Relaxed structures: Hf2ZrSe6

The amount of P in Hf2ZrSe6 was varied, by putting it in place of one Se atom (site 2 of 3) in cells of 36 and 9 atoms. In each cell the atoms and the lattice relaxed.

P substituting for Se (site 2 of 3) in Hf2ZrSe6 (P-3m1), 4.17% P, spin-polarized, relaxed in PBE+D3(BJ) (GPAW):
{"group": "P3m1", "cell": {"a": 7.447, "c": 17.984}, "sites": [["Hf", "1b", "1/3", "2/3", 0.3305], ["Hf", "1b", "1/3", "2/3", 0.6677], ["Hf", "3d", 0.3332, 0.1666, 0.332], ["Hf", "3d", 0.3333, 0.1667, 0.6674], ["P", "1a", 0, 0, 0.0834], ["Se", "1a", 0, 0, 0.4202], ["Se", "1a", 0, 0, 0.7552], ["Se", "1c", "2/3", "1/3", 0.2443], ["Se", "1c", "2/3", "1/3", 0.5792], ["Se", "1c", "2/3", "1/3", 0.9135], ["Se", "3d", 0.0014, 0.5007, 0.4195], ["Se", "3d", 0.0018, 0.5009, 0.0901], ["Se", "3d", 0.1655, 0.331, 0.2434], ["Se", "3d", 0.1669, 0.3337, 0.5793], ["Se", "3d", 0.1677, 0.3354, 0.9117], ["Se", "3d", 0.5002, 0.0005, 0.7554], ["Zr", "1b", "1/3", "2/3", 0.0014], ["Zr", "3d", 0.326, 0.163, 0.0027]]}

P substituting for Se (site 2 of 3) in Hf2ZrSe6 (P-3m1), 16.7% P, spin-polarized, relaxed in PBE+D3(BJ) (GPAW):
9
Lattice="3.6887 0 0 -1.8444 3.1945 0 0 0 17.7807" pbc="T T T"
Zr 0 0 0.122
P 0 2.13 1.618
Se 1.844 1.065 4.208
Hf 0 0 5.818
Se 0 2.13 7.417
Se 1.844 1.065 10.294
Hf 0 0 11.89
Se 0 2.13 13.493
Se 1.844 1.065 16.263
